Tetragonal TiAgGa2 from first principles

This crystal was built from TiAgAl2 (I-4m2; itself made from TiAl3 by substitution) by replacing Al by Ga.

Method
We optimised the atoms and lattice with plane-wave PBEsol, keeping the symmetry. For comparison we relaxed it with the machine-learned potential PET-OMat-S.

Computing times, on virtual CPUs of a shared Intel Xeon (Granite Rapids) server
Method | k-points | One run
PBEsol | 10×10×10 | 43 s on 1 CPU
r2SCAN | 10×10×10 | 2.1 min on 2 CPUs
PET-OMat-S | n/a | under 1 s on 1 CPU
One run is the wall time to compute the 4-atom cell from scratch, at fixed geometry with those k-points, plus any analysis of its bands, orbitals and charges, which differs between methods.

The plasma energy is the unscreened one, from the bands' slopes on the Fermi surface, which was sampled on a fine grid of its own, and not on the k-mesh. It is not the plasmon's energy, which is shifted by transitions between bands. Among metals that have been measured, Drude fits to optical data mostly come within 10% of such values for simple and noble metals. They are up to about 40% lower for transition metals and their compounds, and lower still for strongly correlated ones. The mean over directions is a root mean square. The resistivity is only the part that phonons cause in a perfect, ordered crystal, by the Boltzmann equation with harmonic phonons and no thermal expansion. In tests, half of 39 compounds measured 1.2 to 2 times PBEsol's, in part from their defects. A third measured more, carbides often several times as much, and a few somewhat less. The mean over directions is the inverse of the mean conductivity, and is near a polycrystal's value.

Properties
Method | Formation energy (eV/atom) | Volume per atom (Å³) | Resistivity from phonons at 300 K (mean over directions), in μΩ cm | Drude plasma energy (mean over directions), in eV
PBEsol | −0.206 | 15.90 | 32.2 | 4.85
PET-OMat-S | −0.154 | 16.76 | n/a | n/a

It has no band gap in PBEsol, and the states at the Fermi level are mainly Ti d.

Stability
At 0 K, PBEsol finds no imaginary vibration in a supercell of 108 atoms.

Structure
The crystal is tetragonal (I-4m2). Its primitive cell in POSCAR format:
TiAgGa2
1.0
-3.8461 0 0
0 3.8461 0
1.9231 -1.9231 -4.2993
Ga Ti Ag
2 1 1
Direct
0.5 0.5 0
0.25 0.75 0.5
0 0 0
0.75 0.25 0.5